Ag2HfSe3 (Cmc21)

This crystal was derived from Ag2SnSe3 (Cmc21) by replacing Sn by Hf.

How was it computed?
VASP relaxed the cell in PBEsol, with PBE PAW potentials (Se, Ag, Hf_pv), a 450 eV cutoff, Gaussian smearing of 0.1 eV. That geometry also served for the hybrid HSE06 (VASP) and r2SCAN (GPAW). A copy was also relaxed with the machine-learned potential MACE-MPA-0.

Computing times, on virtual CPUs of a shared Intel Xeon server
Method | k-points | One run
PBEsol (VASP) | 5×5×5 | not given
r2SCAN (GPAW) | 5×5×5 | 17 min on 8 CPUs
TASK (VASP) | 5×5×5 | not given
revM11 (VASP) | 3×3×3 | not given
HSE06 (VASP) | 3×3×3 | not given
MACE-MPA-0 | n/a | under 1 s on 1 CPU
One run is the wall time to compute the 12-atom cell from scratch, at fixed geometry with those k-points, plus any analysis of its bands, orbitals and charges, which differs between methods.

Where are the atoms?
The crystal is orthorhombic (Cmc21). Its primitive cell in POSCAR format:
Ag2HfSe3
1.0
5.8863 -3.6155 0
5.8863 3.6155 0
0 0 7.0344
Se Ag Hf
6 4 2
Direct
0.6524 0.3476 0.7933
0.3476 0.6524 0.2933
0.0362 0.314 0.3873
0.9638 0.686 0.8873
0.686 0.9638 0.3873
0.314 0.0362 0.8873
0.9399 0.3301 0.0394
0.0601 0.6699 0.5394
0.6699 0.0601 0.0394
0.3301 0.9399 0.5394
0.6758 0.3242 0.4305
0.3242 0.6758 0.9305

What is known of its stability?
At 0 K, MACE-MPA-0 finds no imaginary vibration at the zone centre.

What does the calculation predict?
Band gap (eV): PBEsol gives 0.80, HSE06 gives 1.53, r2SCAN gives 1.09
Formation energy (eV/atom): PBEsol gives −0.524, MACE-MPA-0 gives −0.585
Volume per atom (Å³): PBEsol gives 24.95, MACE-MPA-0 gives 28.54
Bulk modulus (GPa): MACE-MPA-0 gives 30
Harmonic-mean electron mass (m_e): PBEsol gives 0.536
Harmonic-mean hole mass (m_e): PBEsol gives 0.50

In PBEsol the gap is direct; the valence edge is mainly Se p and Ag d. revM11 typically makes a semiconductor's gap 4.3 eV too wide. The hybrid revM11 in the program VASP disagrees on the band gap, giving 5.82 eV.